Relaxed structures: LaYO3

One point defect at a time was put into strained LaYO3: O vacancy (site 1 of 3); La vacancy. The perfect cell has 30 atoms. Its lattice was held, and the atoms relaxed.

LaYO3 (Cm), under +4.5% of biaxial strain in the (10-10) plane, relaxed in PBE (VASP):
{"group": "Cm", "cell": {"a": 6.321, "b": 3.984, "c": 6.324, "beta": 94.62}, "sites": [["La", "2a", 0.4828, 0.5, 0.2318], ["O", "2a", 0.0073, 0, 0.6636], ["O", "2a", 0.1393, 0.5, 0.0088], ["O", "2a", 0.3409, 0, 0.3686], ["Y", "2a", 0.3629, 0, 0.7271]]}

A neutral O vacancy (site 1 of 3) in LaYO3 (Cm), under +4.5% of biaxial strain in the (10-10) plane, 30-atom cell, relaxed in PBE (VASP):
29
Lattice="-1.9918 6.4493 -3.4068 -7.9673 0 0 0 6.0581 6.0659" pbc="T T T"
O -4.026 6.47 -2.56
O -7.918 6.459 -2.535
O -6.016 2.365 -1.071
O -1.952 2.394 -1.132
Y -5.991 4.632 -1.028
Y -1.98 4.622 -0.991
La -7.959 7.805 -0.431
La -3.989 7.789 -0.398
La -7.973 1.36 -0.163
La -3.978 1.52 -0.172
O -3.988 4.155 -0.13
O -7.964 4.278 -0.076
O -2.074 6.341 0.622
O -5.903 6.367 0.634
O -8.004 8.614 1.795
O -3.949 8.592 1.847
Y -4.072 10.821 1.848
Y -7.87 10.853 1.813
O -7.964 2.206 2.037
O -3.983 2.257 2.066
Y -7.961 4.47 2.14
Y -3.986 4.513 2.096
La -1.968 7.595 2.73
La -6.001 7.694 2.751
O -5.984 10.307 2.826
O -5.965 4.035 3.012
O -1.999 4.07 3.044
O -7.933 6.269 3.679
O -4.02 6.13 3.872

A neutral La vacancy in LaYO3 (Cm), under +4.5% of biaxial strain in the (10-10) plane, 30-atom cell, spin-polarized, relaxed in PBE (VASP):
29
Lattice="-1.9918 6.4493 -3.4068 -7.9673 0 0 0 6.0581 6.0659" pbc="T T T"
O -7.819 6.618 -2.586
O -4.529 6.215 -2.324
Y -2.015 4.449 -1.172
O -6.105 2.452 -1.007
Y -5.878 4.737 -0.999
O -1.873 2.26 -0.904
La -8.079 7.839 -0.411
La -3.941 7.824 -0.305
La -7.943 1.167 -0.244
La -3.981 1.496 -0.149
O -3.938 4.02 -0.143
O -7.998 4.706 -0.123
O -2.051 6.295 0.159
O -5.523 6.164 0.878
O -7.782 8.666 1.748
Y -7.943 10.933 1.673
O -4.083 8.713 1.82
Y -4.214 10.86 1.807
O -8.02 2.245 1.901
Y -7.963 4.509 2.106
Y -4.034 4.528 2.099
O -3.942 2.214 2.151
O -2.093 11.066 2.729
La -5.945 7.699 2.793
O -6.002 3.831 2.883
O -6.125 10.312 2.887
O -1.97 4.159 3
O -7.382 6.006 3.758
O -4.199 5.727 4.144
